Relaxed structures: TiVGe

In TiVGe, one Ge atom in 8 was replaced by Si, As or Sn. All runs used one cell of 24 atoms, in which the atoms and the lattice relaxed.

TiVGe (P4/nmm), relaxed in r2SCAN+SOC:
{"group": "P4/nmm", "origin": 2, "cell": {"a": 3.572, "c": 7.035}, "sites": [["Ge", "2c", 0.25, 0.25, 0.7361], ["Ti", "2c", 0.25, 0.25, 0.3616], ["V", "2a", 0.25, 0.75, 0]]}

TiVGe (P4/nmm), relaxed in HSE06:
{"group": "P4/nmm", "origin": 2, "cell": {"a": 3.551, "c": 7.027}, "sites": [["Ge", "2c", 0.25, 0.25, 0.7374], ["Ti", "2c", 0.25, 0.25, 0.364], ["V", "2a", 0.25, 0.75, 0]]}

Si substituting for Ge in TiVGe (P4/nmm), 1 in 8, relaxed in r2SCAN:
{"group": "I4mm", "cell": {"a": 7.133, "c": 14.041}, "sites": [["Ge", "2a", 0, 0, 0.8671], ["Ge", "4b", 0, 0.5, 0.3678], ["Ge", "8c", 0.2498, 0.2498, 0.1319], ["Si", "2a", 0, 0, 0.37], ["Ti", "2a", 0, 0, 0.1838], ["Ti", "2a", 0, 0, 0.6803], ["Ti", "4b", 0, 0.5, 0.1804], ["Ti", "8c", 0.2474, 0.2474, 0.3198], ["V", "8d", 0, 0.2486, 0.4991], ["V", "8d", 0, 0.2497, 0.9997]]}

Si substituting for Ge in TiVGe (P4/nmm), 1 in 8, relaxed in PBEsol:
{"group": "I4mm", "cell": {"a": 7.075, "c": 13.966}, "sites": [["Ge", "2a", 0, 0, 0.8667], ["Ge", "4b", 0, 0.5, 0.3675], ["Ge", "8c", 0.2498, 0.2498, 0.1324], ["Si", "2a", 0, 0, 0.3695], ["Ti", "2a", 0, 0, 0.1837], ["Ti", "2a", 0, 0, 0.6804], ["Ti", "4b", 0, 0.5, 0.1806], ["Ti", "8c", 0.2476, 0.2476, 0.3196], ["V", "8d", 0, 0.2486, 0.4992], ["V", "8d", 0, 0.2496, 0.9997]]}

Si substituting for Ge in TiVGe (P4/nmm), 1 in 8, relaxed in r2SCAN+SOC:
{"group": "I4mm", "cell": {"a": 7.132, "c": 14.044}, "sites": [["Ge", "2a", 0, 0, 0.8672], ["Ge", "4b", 0, 0.5, 0.3679], ["Ge", "8c", 0.2499, 0.2499, 0.1319], ["Si", "2a", 0, 0, 0.37], ["Ti", "2a", 0, 0, 0.1839], ["Ti", "2a", 0, 0, 0.6804], ["Ti", "4b", 0, 0.5, 0.1805], ["Ti", "8c", 0.2474, 0.2474, 0.3197], ["V", "8d", 0, 0.2485, 0.4991], ["V", "8d", 0, 0.2496, 0.9997]]}

Si substituting for Ge in TiVGe (P4/nmm), 1 in 8, relaxed in HSE06:
{"group": "I4mm", "cell": {"a": 7.092, "c": 14.024}, "sites": [["Ge", "2a", 0, 0, 0.8679], ["Ge", "4b", 0, 0.5, 0.3685], ["Ge", "8c", 0.2499, 0.2499, 0.1313], ["Si", "2a", 0, 0, 0.3705], ["Ti", "2a", 0, 0, 0.1848], ["Ti", "2a", 0, 0, 0.6816], ["Ti", "4b", 0, 0.5, 0.1816], ["Ti", "8c", 0.2476, 0.2476, 0.3186], ["V", "8d", 0, 0.2485, 0.4991], ["V", "8d", 0, 0.2497, 0.9998]]}

As substituting for Ge in TiVGe (P4/nmm), 1 in 8, relaxed in r2SCAN:
{"group": "I4mm", "cell": {"a": 7.14, "c": 14.058}, "sites": [["As", "2a", 0, 0, 0.3685], ["Ge", "2a", 0, 0, 0.868], ["Ge", "4b", 0, 0.5, 0.3679], ["Ge", "8c", 0.2499, 0.2499, 0.6319], ["Ti", "2a", 0, 0, 0.1819], ["Ti", "2a", 0, 0, 0.681], ["Ti", "4b", 0, 0.5, 0.1809], ["Ti", "8c", 0.2496, 0.2496, 0.3191], ["V", "8d", 0, 0.25, 0], ["V", "8d", 0, 0.2502, 0.4998]]}

As substituting for Ge in TiVGe (P4/nmm), 1 in 8, relaxed in PBEsol:
{"group": "I4mm", "cell": {"a": 7.083, "c": 13.972}, "sites": [["As", "2a", 0, 0, 0.3682], ["Ge", "2a", 0, 0, 0.8675], ["Ge", "4b", 0, 0.5, 0.3675], ["Ge", "8c", 0.2499, 0.2499, 0.6323], ["Ti", "2a", 0, 0, 0.182], ["Ti", "2a", 0, 0, 0.6809], ["Ti", "4b", 0, 0.5, 0.1808], ["Ti", "8c", 0.2492, 0.2492, 0.3192], ["V", "8d", 0, 0.2499, 0], ["V", "8d", 0, 0.25, 0.4997]]}

As substituting for Ge in TiVGe (P4/nmm), 1 in 8, relaxed in r2SCAN+SOC:
{"group": "I4mm", "cell": {"a": 7.139, "c": 14.058}, "sites": [["As", "2a", 0, 0, 0.3686], ["Ge", "2a", 0, 0, 0.8681], ["Ge", "4b", 0, 0.5, 0.368], ["Ge", "8c", 0.2499, 0.2499, 0.6318], ["Ti", "2a", 0, 0, 0.1819], ["Ti", "2a", 0, 0, 0.681], ["Ti", "4b", 0, 0.5, 0.1809], ["Ti", "8c", 0.2496, 0.2496, 0.319], ["V", "8d", 0, 0.25, 0], ["V", "8d", 0, 0.2501, 0.4998]]}

As substituting for Ge in TiVGe (P4/nmm), 1 in 8, relaxed in HSE06:
{"group": "I4mm", "cell": {"a": 7.097, "c": 14.034}, "sites": [["As", "2a", 0, 0, 0.3694], ["Ge", "2a", 0, 0, 0.8686], ["Ge", "4b", 0, 0.5, 0.3686], ["Ge", "8c", 0.25, 0.25, 0.1311], ["Ti", "2a", 0, 0, 0.1835], ["Ti", "2a", 0, 0, 0.682], ["Ti", "4b", 0, 0.5, 0.1821], ["Ti", "8c", 0.2494, 0.2494, 0.3179], ["V", "8d", 0, 0.2499, 0], ["V", "8d", 0, 0.2502, 0.4997]]}

Sn substituting for Ge in TiVGe (P4/nmm), 1 in 8, relaxed in r2SCAN:
{"group": "I4mm", "cell": {"a": 7.196, "c": 14.177}, "sites": [["Ge", "2a", 0, 0, 0.871], ["Ge", "4b", 0, 0.5, 0.3686], ["Ge", "8c", 0.2495, 0.2495, 0.6322], ["Sn", "2a", 0, 0, 0.3635], ["Ti", "2a", 0, 0, 0.1721], ["Ti", "2a", 0, 0, 0.6823], ["Ti", "4b", 0, 0.5, 0.1807], ["Ti", "8c", 0.2413, 0.2413, 0.8178], ["V", "8d", 0, 0.2505, 0.0007], ["V", "8d", 0, 0.2544, 0.5025]]}

Sn substituting for Ge in TiVGe (P4/nmm), 1 in 8, relaxed in PBEsol:
{"group": "I4mm", "cell": {"a": 7.135, "c": 14.097}, "sites": [["Ge", "2a", 0, 0, 0.8708], ["Ge", "4b", 0, 0.5, 0.3681], ["Ge", "8c", 0.2494, 0.2494, 0.6325], ["Sn", "2a", 0, 0, 0.3631], ["Ti", "2a", 0, 0, 0.1721], ["Ti", "2a", 0, 0, 0.6825], ["Ti", "4b", 0, 0.5, 0.1808], ["Ti", "8c", 0.2412, 0.2412, 0.8177], ["V", "8d", 0, 0.2507, 0.0008], ["V", "8d", 0, 0.2543, 0.5025]]}

Sn substituting for Ge in TiVGe (P4/nmm), 1 in 8, relaxed in r2SCAN+SOC:
{"group": "I4mm", "cell": {"a": 7.194, "c": 14.179}, "sites": [["Ge", "2a", 0, 0, 0.8711], ["Ge", "4b", 0, 0.5, 0.3686], ["Ge", "8c", 0.2495, 0.2495, 0.6321], ["Sn", "2a", 0, 0, 0.3636], ["Ti", "2a", 0, 0, 0.1723], ["Ti", "2a", 0, 0, 0.6824], ["Ti", "4b", 0, 0.5, 0.1808], ["Ti", "8c", 0.2413, 0.2413, 0.8177], ["V", "8d", 0, 0.2506, 0.0007], ["V", "8d", 0, 0.2545, 0.5025]]}

Sn substituting for Ge in TiVGe (P4/nmm), 1 in 8, relaxed in HSE06:
{"group": "I4mm", "cell": {"a": 7.151, "c": 14.169}, "sites": [["Ge", "2a", 0, 0, 0.8715], ["Ge", "4b", 0, 0.5, 0.3693], ["Ge", "8c", 0.2495, 0.2495, 0.6314], ["Sn", "2a", 0, 0, 0.3645], ["Ti", "2a", 0, 0, 0.1739], ["Ti", "2a", 0, 0, 0.6836], ["Ti", "4b", 0, 0.5, 0.1821], ["Ti", "8c", 0.2417, 0.2417, 0.8164], ["V", "8d", 0, 0.2504, 0.0007], ["V", "8d", 0, 0.2544, 0.5025]]}
